Relaxed structures: Ta4RhSn

In Ta4RhSn, every Sn atom was replaced by Al, Si, Ni or In. Each began in the structure of Ta4RhSn, and the atoms and the lattice relaxed within its symmetry.

Ta4RhSn (I422), relaxed in optB86b-vdW (VASP):
{"group": "I422", "cell": {"a": 6.439, "c": 5.251}, "sites": [["Rh", "2a", 0, 0, 0], ["Sn", "2b", 0, 0, 0.5], ["Ta", "8j", 0.1512, 0.3488, 0.75]]}

Ta4RhSn (I422), relaxed in SOGGA11 (VASP):
{"group": "I422", "cell": {"a": 6.517, "c": 5.311}, "sites": [["Rh", "2a", 0, 0, 0], ["Sn", "2b", 0, 0, 0.5], ["Ta", "8j", 0.1505, 0.3495, 0.75]]}

Ta4RhSn (I422), relaxed in HSE12s (our DFT code):
{"group": "I422", "cell": {"a": 6.442, "c": 5.221}, "sites": [["Rh", "2a", 0, 0, 0], ["Sn", "2b", 0, 0, 0.5], ["Ta", "8j", 0.1526, 0.3474, 0.75]]}

Ta4RhSn (I422), relaxed in LDA (SIESTA):
{"group": "I422", "cell": {"a": 6.347, "c": 5.218}, "sites": [["Rh", "2a", 0, 0, 0], ["Sn", "2b", 0, 0, 0.5], ["Ta", "8j", 0.1506, 0.3494, 0.75]]}

Ta4RhAl (I422), relaxed in optB86b-vdW (VASP):
{"group": "I422", "cell": {"a": 6.385, "c": 4.997}, "sites": [["Al", "2b", 0, 0, 0.5], ["Rh", "2a", 0, 0, 0], ["Ta", "8j", 0.1545, 0.3455, 0.75]]}

Ta4RhAl (I422), relaxed in SOGGA11 (VASP):
{"group": "I422", "cell": {"a": 6.438, "c": 5.056}, "sites": [["Al", "2b", 0, 0, 0.5], ["Rh", "2a", 0, 0, 0], ["Ta", "8j", 0.1549, 0.3451, 0.75]]}

Ta4RhAl (I422), relaxed in r2SCAN (our DFT code):
{"group": "I422", "cell": {"a": 6.382, "c": 5.012}, "sites": [["Al", "2b", 0, 0, 0.5], ["Rh", "2a", 0, 0, 0], ["Ta", "8j", 0.1551, 0.3449, 0.75]]}

Ta4RhAl (I422), relaxed in HSE12s (our DFT code):
{"group": "I422", "cell": {"a": 6.381, "c": 4.988}, "sites": [["Al", "2b", 0, 0, 0.5], ["Rh", "2a", 0, 0, 0], ["Ta", "8j", 0.1553, 0.3447, 0.75]]}

Ta4RhAl (I422), relaxed in HSE06 (our DFT code):
{"group": "I422", "cell": {"a": 6.39, "c": 4.985}, "sites": [["Al", "2b", 0, 0, 0.5], ["Rh", "2a", 0, 0, 0], ["Ta", "8j", 0.1551, 0.3449, 0.75]]}

Ta4RhAl (I422), relaxed in LDA (SIESTA):
{"group": "I422", "cell": {"a": 6.28, "c": 4.966}, "sites": [["Al", "2b", 0, 0, 0.5], ["Rh", "2a", 0, 0, 0], ["Ta", "8j", 0.1544, 0.3456, 0.75]]}

Ta4RhSi (I422), relaxed in optB86b-vdW (VASP):
{"group": "I422", "cell": {"a": 6.262, "c": 5.072}, "sites": [["Rh", "2a", 0, 0, 0], ["Si", "2b", 0, 0, 0.5], ["Ta", "8j", 0.1569, 0.3431, 0.75]]}

Ta4RhSi (I422), relaxed in SOGGA11 (VASP):
{"group": "I422", "cell": {"a": 6.316, "c": 5.123}, "sites": [["Rh", "2a", 0, 0, 0], ["Si", "2b", 0, 0, 0.5], ["Ta", "8j", 0.1574, 0.3426, 0.75]]}

Ta4RhSi (I422), relaxed in r2SCAN (our DFT code):
{"group": "I422", "cell": {"a": 6.26, "c": 5.074}, "sites": [["Rh", "2a", 0, 0, 0], ["Si", "2b", 0, 0, 0.5], ["Ta", "8j", 0.1575, 0.3425, 0.75]]}

Ta4RhSi (I422), relaxed in HSE12s (our DFT code):
{"group": "I422", "cell": {"a": 6.251, "c": 5.06}, "sites": [["Rh", "2a", 0, 0, 0], ["Si", "2b", 0, 0, 0.5], ["Ta", "8j", 0.158, 0.342, 0.75]]}

Ta4RhSi (I422), relaxed in HSE06 (our DFT code):
{"group": "I422", "cell": {"a": 6.255, "c": 5.069}, "sites": [["Rh", "2a", 0, 0, 0], ["Si", "2b", 0, 0, 0.5], ["Ta", "8j", 0.1579, 0.3421, 0.75]]}

Ta4RhSi (I422), relaxed in LDA (SIESTA):
{"group": "I422", "cell": {"a": 6.179, "c": 5.018}, "sites": [["Rh", "2a", 0, 0, 0], ["Si", "2b", 0, 0, 0.5], ["Ta", "8j", 0.1566, 0.3434, 0.75]]}

Ta4RhNi (I422), relaxed in optB86b-vdW (VASP):
{"group": "I422", "cell": {"a": 6.247, "c": 4.984}, "sites": [["Ni", "2b", 0, 0, 0.5], ["Rh", "2a", 0, 0, 0], ["Ta", "8j", 0.1569, 0.3431, 0.75]]}

Ta4RhNi (I422), relaxed in SOGGA11 (VASP):
{"group": "I422", "cell": {"a": 6.311, "c": 5.057}, "sites": [["Ni", "2b", 0, 0, 0.5], ["Rh", "2a", 0, 0, 0], ["Ta", "8j", 0.1572, 0.3428, 0.75]]}

Ta4RhNi (I422), relaxed in r2SCAN (our DFT code):
{"group": "I422", "cell": {"a": 6.243, "c": 4.993}, "sites": [["Ni", "2b", 0, 0, 0.5], ["Rh", "2a", 0, 0, 0], ["Ta", "8j", 0.1576, 0.3424, 0.75]]}

Ta4RhNi (I422), relaxed in HSE12s (our DFT code):
{"group": "I422", "cell": {"a": 6.221, "c": 4.996}, "sites": [["Ni", "2b", 0, 0, 0.5], ["Rh", "2a", 0, 0, 0], ["Ta", "8j", 0.1581, 0.3419, 0.75]]}

Ta4RhNi (I422), relaxed in HSE06 (our DFT code):
{"group": "I422", "cell": {"a": 6.23, "c": 4.999}, "sites": [["Ni", "2b", 0, 0, 0.5], ["Rh", "2a", 0, 0, 0], ["Ta", "8j", 0.158, 0.342, 0.75]]}

Ta4RhNi (I422), relaxed in LDA (SIESTA):
{"group": "I422", "cell": {"a": 6.163, "c": 4.921}, "sites": [["Ni", "2b", 0, 0, 0.5], ["Rh", "2a", 0, 0, 0], ["Ta", "8j", 0.1567, 0.3433, 0.75]]}

Ta4RhIn (I422), unstable to distortion according to a learned potential, relaxed in PBEsol (our DFT code):
{"group": "I422", "cell": {"a": 6.445, "c": 5.137}, "sites": [["In", "2b", 0, 0, 0.5], ["Rh", "2a", 0, 0, 0], ["Ta", "8j", 0.151, 0.349, 0.75]]}

Ta4RhIn (I422), unstable to distortion according to a learned potential, relaxed in optB86b-vdW (VASP):
{"group": "I422", "cell": {"a": 6.477, "c": 5.165}, "sites": [["In", "2b", 0, 0, 0.5], ["Rh", "2a", 0, 0, 0], ["Ta", "8j", 0.1507, 0.3493, 0.75]]}

Ta4RhIn (I422), unstable to distortion according to a learned potential, relaxed in SOGGA11 (VASP):
{"group": "I422", "cell": {"a": 6.553, "c": 5.234}, "sites": [["In", "2b", 0, 0, 0.5], ["Rh", "2a", 0, 0, 0], ["Ta", "8j", 0.1499, 0.3501, 0.75]]}

Ta4RhIn (I422), unstable to distortion according to a learned potential, relaxed in r2SCAN (our DFT code):
{"group": "I422", "cell": {"a": 6.485, "c": 5.164}, "sites": [["In", "2b", 0, 0, 0.5], ["Rh", "2a", 0, 0, 0], ["Ta", "8j", 0.1513, 0.3487, 0.75]]}

Ta4RhIn (I422), unstable to distortion according to a learned potential, relaxed in HSE12s (our DFT code):
{"group": "I422", "cell": {"a": 6.493, "c": 5.123}, "sites": [["In", "2b", 0, 0, 0.5], ["Rh", "2a", 0, 0, 0], ["Ta", "8j", 0.1517, 0.3483, 0.75]]}

Ta4RhIn (I422), unstable to distortion according to a learned potential, relaxed in HSE06 (our DFT code):
{"group": "I422", "cell": {"a": 6.497, "c": 5.128}, "sites": [["In", "2b", 0, 0, 0.5], ["Rh", "2a", 0, 0, 0], ["Ta", "8j", 0.1515, 0.3485, 0.75]]}

Ta4RhIn (I422), unstable to distortion according to a learned potential, relaxed in LDA (SIESTA):
{"group": "I422", "cell": {"a": 6.369, "c": 5.142}, "sites": [["In", "2b", 0, 0, 0.5], ["Rh", "2a", 0, 0, 0], ["Ta", "8j", 0.1502, 0.3498, 0.75]]}

Ta4RhNi (I422), held on the lattice of Ta4RhSn, relaxed in PBEsol (our DFT code):
{"group": "I422", "cell": {"a": 6.407, "c": 5.223}, "sites": [["Ni", "2b", 0, 0, 0.5], ["Rh", "2a", 0, 0, 0], ["Ta", "8j", 0.1586, 0.3414, 0.75]]}

Ta4RhNi (I422), held on the lattice of Ta4RhSn, relaxed in optB86b-vdW (VASP):
{"group": "I422", "cell": {"a": 6.44, "c": 5.251}, "sites": [["Ni", "2b", 0, 0, 0.5], ["Rh", "2a", 0, 0, 0], ["Ta", "8j", 0.1581, 0.3419, 0.75]]}

Ta4RhNi (I422), held on the lattice of Ta4RhSn, relaxed in SOGGA11 (VASP):
{"group": "I422", "cell": {"a": 6.517, "c": 5.311}, "sites": [["Ni", "2b", 0, 0, 0.5], ["Rh", "2a", 0, 0, 0], ["Ta", "8j", 0.1579, 0.3421, 0.75]]}

Ta4RhNi (I422), held on the lattice of Ta4RhSn, relaxed in r2SCAN (our DFT code):
{"group": "I422", "cell": {"a": 6.446, "c": 5.25}, "sites": [["Ni", "2b", 0, 0, 0.5], ["Rh", "2a", 0, 0, 0], ["Ta", "8j", 0.1589, 0.3411, 0.75]]}

Ta4RhNi (I422), held on the lattice of Ta4RhSn, relaxed in HSE12s (our DFT code):
{"group": "I422", "cell": {"a": 6.441, "c": 5.223}, "sites": [["Ni", "2b", 0, 0, 0.5], ["Rh", "2a", 0, 0, 0], ["Ta", "8j", 0.1595, 0.3405, 0.75]]}

Ta4RhNi (I422), held on the lattice of Ta4RhSn, relaxed in HSE06 (our DFT code):
{"group": "I422", "cell": {"a": 6.442, "c": 5.235}, "sites": [["Ni", "2b", 0, 0, 0.5], ["Rh", "2a", 0, 0, 0], ["Ta", "8j", 0.1593, 0.3407, 0.75]]}

Ta4RhNi (I422), held on the lattice of Ta4RhSn, relaxed in LDA (SIESTA):
{"group": "I422", "cell": {"a": 6.347, "c": 5.217}, "sites": [["Ni", "2b", 0, 0, 0.5], ["Rh", "2a", 0, 0, 0], ["Ta", "8j", 0.1581, 0.3419, 0.75]]}
